Relaxed structures: InGaAl2O6

In InGaAl2O6, every In atom was replaced by Sc or Lu. Each began in the structure of InGaAl2O6, and the atoms and the lattice relaxed within its symmetry.

InGaAl2O6 (R3m), relaxed in AM05 (VASP):
{"group": "R3m", "cell": {"a": 3.166, "c": 35.857}, "sites": [["Al", "3a", 0, 0, 0.0975], ["Al", "3a", 0, 0, 0.8434], ["Ga", "3a", 0, 0, 0.35], ["In", "3a", 0, 0, 0.5952], ["O", "3a", 0, 0, 0.0177], ["O", "3a", 0, 0, 0.2943], ["O", "3a", 0, 0, 0.4066], ["O", "3a", 0, 0, 0.5108], ["O", "3a", 0, 0, 0.7903], ["O", "3a", 0, 0, 0.8971]]}

InGaAl2O6 (R3m), relaxed in r2SCAN+D3(BJ) (our DFT code):
{"group": "R3m", "cell": {"a": 3.149, "c": 35.7}, "sites": [["Al", "3a", 0, 0, 0.0976], ["Al", "3a", 0, 0, 0.8435], ["Ga", "3a", 0, 0, 0.35], ["In", "3a", 0, 0, 0.5952], ["O", "3a", 0, 0, 0.0175], ["O", "3a", 0, 0, 0.2944], ["O", "3a", 0, 0, 0.4065], ["O", "3a", 0, 0, 0.5108], ["O", "3a", 0, 0, 0.7904], ["O", "3a", 0, 0, 0.8971]]}

ScGaAl2O6 (R3m), relaxed in PBEsol (our DFT code):
{"group": "R3m", "cell": {"a": 3.143, "c": 35.299}, "sites": [["Al", "3a", 0, 0, 0.1554], ["Al", "3a", 0, 0, 0.9026], ["Ga", "3a", 0, 0, 0.6518], ["O", "3a", 0, 0, 0.101], ["O", "3a", 0, 0, 0.2088], ["O", "3a", 0, 0, 0.487], ["O", "3a", 0, 0, 0.5936], ["O", "3a", 0, 0, 0.708], ["O", "3a", 0, 0, 0.9827], ["Sc", "3a", 0, 0, 0.4059]]}

ScGaAl2O6 (R3m), relaxed in AM05 (VASP):
{"group": "R3m", "cell": {"a": 3.144, "c": 35.397}, "sites": [["Al", "3a", 0, 0, 0.0974], ["Al", "3a", 0, 0, 0.8446], ["Ga", "3a", 0, 0, 0.3482], ["O", "3a", 0, 0, 0.0172], ["O", "3a", 0, 0, 0.2921], ["O", "3a", 0, 0, 0.4064], ["O", "3a", 0, 0, 0.5128], ["O", "3a", 0, 0, 0.7912], ["O", "3a", 0, 0, 0.8989], ["Sc", "3a", 0, 0, 0.5941]]}

ScGaAl2O6 (R3m), relaxed in r2SCAN+D3(BJ) (our DFT code):
{"group": "R3m", "cell": {"a": 3.128, "c": 35.287}, "sites": [["Al", "3a", 0, 0, 0.1555], ["Al", "3a", 0, 0, 0.9025], ["Ga", "3a", 0, 0, 0.6515], ["O", "3a", 0, 0, 0.1013], ["O", "3a", 0, 0, 0.2089], ["O", "3a", 0, 0, 0.4874], ["O", "3a", 0, 0, 0.5936], ["O", "3a", 0, 0, 0.7077], ["O", "3a", 0, 0, 0.983], ["Sc", "3a", 0, 0, 0.4057]]}

LuGaAl2O6 (R3m), relaxed in PBEsol (our DFT code):
{"group": "R3m", "cell": {"a": 3.201, "c": 35.561}, "sites": [["Al", "3a", 0, 0, 0.1569], ["Al", "3a", 0, 0, 0.9029], ["Ga", "3a", 0, 0, 0.65], ["Lu", "3a", 0, 0, 0.4058], ["O", "3a", 0, 0, 0.1033], ["O", "3a", 0, 0, 0.2097], ["O", "3a", 0, 0, 0.4886], ["O", "3a", 0, 0, 0.5931], ["O", "3a", 0, 0, 0.7056], ["O", "3a", 0, 0, 0.9811]]}

LuGaAl2O6 (R3m), relaxed in AM05 (VASP):
{"group": "R3m", "cell": {"a": 3.202, "c": 35.66}, "sites": [["Al", "3a", 0, 0, 0.0971], ["Al", "3a", 0, 0, 0.8431], ["Ga", "3a", 0, 0, 0.35], ["Lu", "3a", 0, 0, 0.5942], ["O", "3a", 0, 0, 0.0189], ["O", "3a", 0, 0, 0.2945], ["O", "3a", 0, 0, 0.407], ["O", "3a", 0, 0, 0.5113], ["O", "3a", 0, 0, 0.7903], ["O", "3a", 0, 0, 0.8966]]}

LuGaAl2O6 (R3m), relaxed in r2SCAN+D3(BJ) (our DFT code):
{"group": "R3m", "cell": {"a": 3.185, "c": 35.564}, "sites": [["Al", "3a", 0, 0, 0.0973], ["Al", "3a", 0, 0, 0.8431], ["Ga", "3a", 0, 0, 0.3502], ["Lu", "3a", 0, 0, 0.5943], ["O", "3a", 0, 0, 0.0186], ["O", "3a", 0, 0, 0.2947], ["O", "3a", 0, 0, 0.4069], ["O", "3a", 0, 0, 0.5111], ["O", "3a", 0, 0, 0.7903], ["O", "3a", 0, 0, 0.8964]]}
